Trigonal Sn3Si4C3 from first principles

The starting structure is that of Si (Fd-3m), with 3/10 of the Si replaced by Sn and 3/10 of the Si replaced by C in one ordered arrangement.

Method
The geometry is from r2SCAN (VASP, 520 eV cutoff) under symmetry constraints. Values from PBEsol (VASP) and the machine-learned potential PET-OMat-S follow a separate relaxation.

Computing times, on virtual CPUs of a shared AMD EPYC server
Method | k-points | One run
r2SCAN (VASP) | 9×9×9 | 2.9 min on 6 CPUs
PBEsol (VASP) | 9×9×9 | 3.3 min on 2 CPUs
SCAN+rVV10 (VASP) | 9×9×9 | 10 min on 2 CPUs
revTPSS (VASP) | 9×9×9 | 14 min on 1 CPU
PET-OMat-S | n/a | under 1 s on 1 CPU
One run is the wall time to compute the 10-atom cell from scratch, at fixed geometry with those k-points, plus any analysis of its bands, orbitals and charges, which differs between methods.

The formation energy's elemental references include diamond-cubic C. The density of states is a broadened average over interpolated bands, and can be 20% or more from the value at the Fermi level itself.

Structure
The crystal is trigonal, R3m (No. 160, hexagonal axes), with a = 3.661 Å, c = 46.383 Å. Its sites are C 3a (0, 0, 0.4536), 3a (0, 0, 0.4876), 3a (0, 0, 0.2989); Si 3a (0, 0, 0.0565), 3a (0, 0, 0.7046), 3a (0, 0, 0.1071), 3a (0, 0, 0.2586); Sn 3a (0, 0, 0.8371), 3a (0, 0, 0.8977), 3a (0, 0, 0.6484).

Stability
At 0 K, PET-OMat-S finds no imaginary vibration in a supercell of 40 atoms. In r2SCAN it is unstable against its elements.

Properties
Formation energy (eV/atom): r2SCAN gives 0.600, PBEsol gives 0.591, PET-OMat-S gives 0.573
Volume per atom (Å³): r2SCAN gives 17.94, PBEsol gives 17.63, PET-OMat-S gives 18.09
Bulk modulus (GPa): PET-OMat-S gives 85
Density of states at E_F (states/eV per atom): r2SCAN gives 0.14, PBEsol gives 0.23

It has no band gap in r2SCAN. With 12×12×12 k-points in place of 9×9×9, r2SCAN gives a density of states at E_F of 0.19 states/eV per atom.